Computed properties of MgCdZnHgTe4 (Pmm2)

MgCdZnHgTe4 was derived from MgCdZn2Se4 (Pmm2; itself made from ZnSe by substitution) by making a 1 + 1 superlattice of Zn and Hg (010) planes ({100} on the underlying tetragonal axes), then replacing Se by Te.

The geometry is from PBEsol (Quantum ESPRESSO, 45 Ry cutoff) under symmetry constraints. Single-point runs followed with the hybrid HSE06 (VASP). Values from the machine-learned potential PET-OMAD-S follow a separate relaxation.

Computing times, on virtual CPUs of a shared Intel Xeon server
Method | k-points | One run
PBEsol (Quantum ESPRESSO) | 6×6×2 | 2.1 min on 8 CPUs
r2SCAN (GPAW) | 6×6×2 | not given
SCAN+rVV10 (VASP) | 6×6×2 | not given
HSE06 (VASP) | 3×3×1 | not given
DD-RSH-CAM (VASP) | 3×3×1 | not given
PET-OMAD-S | n/a | under 1 s on 1 CPU
One run is the wall time to compute the 8-atom cell from scratch, at fixed geometry with those k-points, plus any analysis of its bands, orbitals and charges, which differs between methods. One run of DD-RSH-CAM (VASP) leaves out the run for its permittivity.

Spin-orbit coupling is left out of the properties listed below, though the crystal holds Hg and Te.

The crystal is orthorhombic (Pmm2). Its primitive cell in POSCAR format:
MgCdZnHgTe4
1.0
-4.5006 0 0
0 0 -4.5141
0 -12.8027 0
Mg Hg Zn Te Cd
1 1 1 4 1
Direct
0.5 0.5 0.7413
0.5 0.5 0.2597
0 0 0.5017
0 0.5 0.1279
0.5 0 0.3906
0 0.5 0.6132
0.5 0 0.8672
0 0 0.9984

Band gap (eV): PBEsol gives 0.60, HSE06 gives 1.55
Formation energy (eV/atom): PBEsol gives −0.411, PET-OMAD-S gives −0.424
Volume per atom (Å³): PBEsol gives 32.51, PET-OMAD-S gives 32.48
Bulk modulus (GPa): PBEsol gives 42, PET-OMAD-S gives 41

In PBEsol the gap is direct; the valence edge is mainly Te p. r2SCAN in the program GPAW disagrees on the formation energy, giving −0.592 eV/atom. Local-orbital PBEsol+D3(BJ) in the program SIESTA disagrees on the formation energy, giving −0.261 eV/atom.

At 0 K, PBEsol finds no imaginary vibration at the zone centre.